Relaxed structures: WMoGeSi3

Films of WMoGeSi3 with (010) faces were cut to different thicknesses. Each has the bulk's composition, and bare surfaces. Indices refer to the conventional cell of the ordered crystal (Amm2). The in-plane lattice was held at the bulk's, and all atoms relaxed.

The (010) surface of WMoGeSi3 (Amm2), 4.6 Å film, relaxed in PBEsol (GPAW):
12
Lattice="7.9137 0 0 0 4.5661 0 0 0 15.2802" pbc="T T F"
Ge 1.307 0 6.222
Si 6.56 0 6.453
Si 2.73 2.283 6.516
W 7.871 2.283 6.544
Si 5.241 2.283 6.593
Mo 3.988 0 6.741
Mo 0.031 0 8.539
Si 1.284 2.283 8.687
W 3.915 2.283 8.737
Si 2.604 0 8.827
Si 6.687 2.283 8.765
Ge 5.264 0 9.058

The (010) surface of WMoGeSi3 (Amm2), 6.8 Å film, relaxed in PBEsol (GPAW):
18
Lattice="7.9137 0 0 0 4.5661 0 0 0 17.5605" pbc="T T F"
Ge 1.262 0 6.287
Si 6.609 0 6.489
Si 2.697 2.283 6.523
Si 5.25 2.283 6.518
Mo 3.968 0 6.622
W 7.882 2.283 6.646
Mo 0.034 0 8.78
Si 2.638 0 8.78
Ge 5.291 0 8.78
Si 1.302 2.283 8.78
W 3.949 2.283 8.78
Si 6.631 2.283 8.78
Mo 3.968 0 10.938
W 7.882 2.283 10.914
Si 2.697 2.283 11.037
Si 5.25 2.283 11.043
Si 6.609 0 11.071
Ge 1.262 0 11.273

The (010) surface of WMoGeSi3 (Amm2), 9.1 Å film, relaxed in PBEsol (GPAW):
24
Lattice="7.9137 0 0 0 4.5661 0 0 0 19.8407" pbc="T T F"
Ge 1.258 0 6.295
Si 6.602 0 6.484
Si 2.73 2.283 6.5
Si 5.242 2.283 6.536
Mo 3.979 0 6.619
W 7.868 2.283 6.618
Si 2.64 0 8.73
Si 1.306 2.283 8.74
Mo 0.015 0 8.774
Ge 5.285 0 8.795
W 3.934 2.283 8.823
Si 6.622 2.283 8.78
Ge 1.328 0 11.045
W 7.891 2.283 11.017
Mo 3.972 0 11.067
Si 6.597 0 11.111
Si 2.665 2.283 11.061
Si 5.263 2.283 11.101
Mo 0.022 0 13.222
W 3.911 2.283 13.222
Si 1.285 2.283 13.305
Si 6.687 2.283 13.34
Si 2.645 0 13.356
Ge 5.215 0 13.546
